Relaxed structures: W4Se5Te3

Biaxial strain was applied to W4Se5Te3 in the (0001) plane. Positive strain is tensile. The atoms and the rest of the lattice relaxed, so that the only stress is the imposed one.

W4Se5Te3 (P3m1), -1.2% biaxial strain in the (0001) plane, relaxed in PBE+D3(BJ) (VASP):
{"group": "P3m1", "cell": {"a": 3.32, "c": 26.4}, "sites": [["Se", "1b", "1/3", "2/3", 0.439], ["Se", "1b", "1/3", "2/3", 0.9451], ["Se", "1c", "2/3", "1/3", 0.0587], ["Se", "1c", "2/3", "1/3", 0.1854], ["Se", "1c", "2/3", "1/3", 0.692], ["Te", "1b", "1/3", "2/3", 0.3036], ["Te", "1b", "1/3", "2/3", 0.8097], ["Te", "1c", "2/3", "1/3", 0.5567], ["W", "1b", "1/3", "2/3", 0.1221], ["W", "1b", "1/3", "2/3", 0.6292], ["W", "1c", "2/3", "1/3", 0.3762], ["W", "1c", "2/3", "1/3", 0.8823]]}

W4Se5Te3 (P3m1), -2.4% biaxial strain in the (0001) plane, relaxed in PBE+D3(BJ) (VASP):
{"group": "P3m1", "cell": {"a": 3.279, "c": 26.532}, "sites": [["Se", "1b", "1/3", "2/3", 0.4393], ["Se", "1b", "1/3", "2/3", 0.9453], ["Se", "1c", "2/3", "1/3", 0.0585], ["Se", "1c", "2/3", "1/3", 0.1857], ["Se", "1c", "2/3", "1/3", 0.6923], ["Te", "1b", "1/3", "2/3", 0.3033], ["Te", "1b", "1/3", "2/3", 0.8094], ["Te", "1c", "2/3", "1/3", 0.5564], ["W", "1b", "1/3", "2/3", 0.1222], ["W", "1b", "1/3", "2/3", 0.6292], ["W", "1c", "2/3", "1/3", 0.3762], ["W", "1c", "2/3", "1/3", 0.8823]]}

W4Se5Te3 (P3m1), -3.6% biaxial strain in the (0001) plane, relaxed in PBE+D3(BJ) (VASP):
{"group": "P3m1", "cell": {"a": 3.239, "c": 26.669}, "sites": [["Se", "1b", "1/3", "2/3", 0.4395], ["Se", "1b", "1/3", "2/3", 0.9456], ["Se", "1c", "2/3", "1/3", 0.0583], ["Se", "1c", "2/3", "1/3", 0.186], ["Se", "1c", "2/3", "1/3", 0.6926], ["Te", "1b", "1/3", "2/3", 0.303], ["Te", "1b", "1/3", "2/3", 0.8091], ["Te", "1c", "2/3", "1/3", 0.556], ["W", "1b", "1/3", "2/3", 0.1222], ["W", "1b", "1/3", "2/3", 0.6292], ["W", "1c", "2/3", "1/3", 0.3762], ["W", "1c", "2/3", "1/3", 0.8823]]}

W4Se5Te3 (P3m1), -3.6% biaxial strain in the (0001) plane, other dimensions held, relaxed in PBE+D3(BJ) (VASP):
{"group": "P3m1", "cell": {"a": 3.239, "c": 26.269}, "sites": [["Se", "1b", "1/3", "2/3", 0.4403], ["Se", "1b", "1/3", "2/3", 0.9466], ["Se", "1c", "2/3", "1/3", 0.0573], ["Se", "1c", "2/3", "1/3", 0.1867], ["Se", "1c", "2/3", "1/3", 0.6935], ["Te", "1b", "1/3", "2/3", 0.302], ["Te", "1b", "1/3", "2/3", 0.8083], ["Te", "1c", "2/3", "1/3", 0.5552], ["W", "1b", "1/3", "2/3", 0.1221], ["W", "1b", "1/3", "2/3", 0.6293], ["W", "1c", "2/3", "1/3", 0.3761], ["W", "1c", "2/3", "1/3", 0.8825]]}
